Computed properties of InAl2NP2 (I-4m2)

InAl2NP2 was derived from InAl2NAs2 (I-4m2; itself made from AlAs by substitution) by replacing As by P.

How was it computed?
VASP relaxed the cell in PBE, with PBE PAW potentials (N, Al, P, In_d), a 520 eV cutoff, Gaussian smearing of 0.1 eV. That geometry also served for r2SCAN (VASP). A copy was also relaxed with the machine-learned potential PET-OMat-S.

Computing times, on virtual CPUs of a shared server
Method | k-points | One run
PBE (VASP) | 9×9×9 | 4.2 min on 1 CPU
r2SCAN (VASP) | 9×9×9 | 16 min on 1 CPU
PET-OMat-S | n/a | under 1 s on 1 CPU
One run is the wall time to compute the 6-atom cell from scratch, at fixed geometry with those k-points, plus any analysis of its bands, orbitals and charges, which differs between methods.

The formation energy's elemental references include orthorhombic P.

Where are the atoms?
The crystal is tetragonal (I-4m2). Its primitive cell in JSON:
{"lattice_angstrom": [[0.0, -3.7618, 0.0], [-3.7618, 0.0, 0.0], [1.8809, -1.8809, -7.6958]], "species": ["N", "Al", "Al", "P", "P", "In"], "fractional": [[0.75, 0.75, 0.5], [0.303, 0.697, 0.394], [0.697, 0.303, 0.606], [0.3931, 0.1069, 0.2139], [0.1069, 0.3931, 0.7861], [0.0, 0.0, 0.0]]}

What is known of its stability?
At 0 K, local-orbital LDA in the program CP2K finds no imaginary vibration at the zone centre.

What does the calculation predict?
Property | Method and value
Band gap (eV) | PBE gives 0.27, r2SCAN gives 0.65
Formation energy (eV/atom) | PBE gives −0.455, PET-OMat-S gives −0.478
Volume per atom (Å³) | PBE gives 18.15, PET-OMat-S gives 18.19
Bulk modulus (GPa) | PET-OMat-S gives 92
Harmonic-mean electron mass (m_e) | r2SCAN gives 0.118
Harmonic-mean hole mass (m_e) | r2SCAN gives 0.26

The PBE gap is so narrow that the bands may be crossed or inverted.